Computed properties of Pd4NiAgIn6 (I4/mmm)

This crystal was derived from Pd2CuIn3 (P4/mmm) by replacing 50% of the Cu by Ni in an ordered pattern, then replacing Cu by Ag.

How was it computed?
The geometry is from r2SCAN (500 eV cutoff) under symmetry constraints. Values from the hybrid HSE06, PBEsol and the machine-learned potential SevenNet-0 follow a separate relaxation.

Computing times, on virtual CPUs of a shared AMD EPYC server
Method | k-points | One run
r2SCAN | 7×7×7 | 88 s on 1 CPU
PBEsol | 7×7×7 | 56 s on 1 CPU
r2SCAN+rVV10 | 7×7×7 | 53 s on 1 CPU
HSE06 | 7×7×7 | 41 s on 16 CPUs
HSEsol | 7×7×7 | 41 s on 16 CPUs
SevenNet-0 | n/a | under 1 s on 1 CPU
One run is the wall time to compute the 12-atom cell from scratch, at fixed geometry with those k-points, plus any analysis of its bands, orbitals and charges, which differs between methods.

The properties listed below are for a state with no moment on Ni. HSE06 tends to make a metal's bands too wide and its moments too large, so a GGA is often nearer to measurement. The density of states is a broadened average over interpolated bands, and can be 20% or more from the value at the Fermi level itself.

What does the calculation predict?
Formation energy (eV/atom): r2SCAN gives −0.372, HSE06 gives −0.493, PBEsol gives −0.353, SevenNet-0 gives −0.340
Volume per atom (Å³): r2SCAN gives 17.44, HSE06 gives 17.50, PBEsol gives 17.13, SevenNet-0 gives 18.07
Bulk modulus (GPa): r2SCAN gives 122, PBEsol gives 124
Density of states within 0.4 eV of E_F (states/eV per atom): r2SCAN gives 0.29, HSE06 gives 0.23, PBEsol gives 0.32
Shear modulus (GPa): r2SCAN gives 30, PBEsol gives 29
Debye temperature from elasticity (K): r2SCAN gives 221, PBEsol gives 219
Highest phonon at Γ (cm⁻¹): PBEsol gives 171, SevenNet-0 gives 153

It has no band gap in r2SCAN. It has none in HSE06 or HSEsol either.

What is known of its stability?
At 0 K, PBEsol finds no imaginary vibration at the zone centre, though SevenNet-0 finds it unstable against strain.

Where are the atoms?
{"space_group": "I4/mmm (No. 139)", "abc_angstrom": [4.65, 4.65, 19.361], "angles": [90, 90, 90], "sites": [["Ni", "2a", 0, 0, 0], ["Ag", "2b", 0, 0, 0.5], ["Pd", "4e", 0, 0, 0.1644], ["Pd", "4e", 0, 0, 0.3319], ["In", "4d", 0, 0.5, 0.25], ["In", "8g", 0, 0.5, 0.0835]]}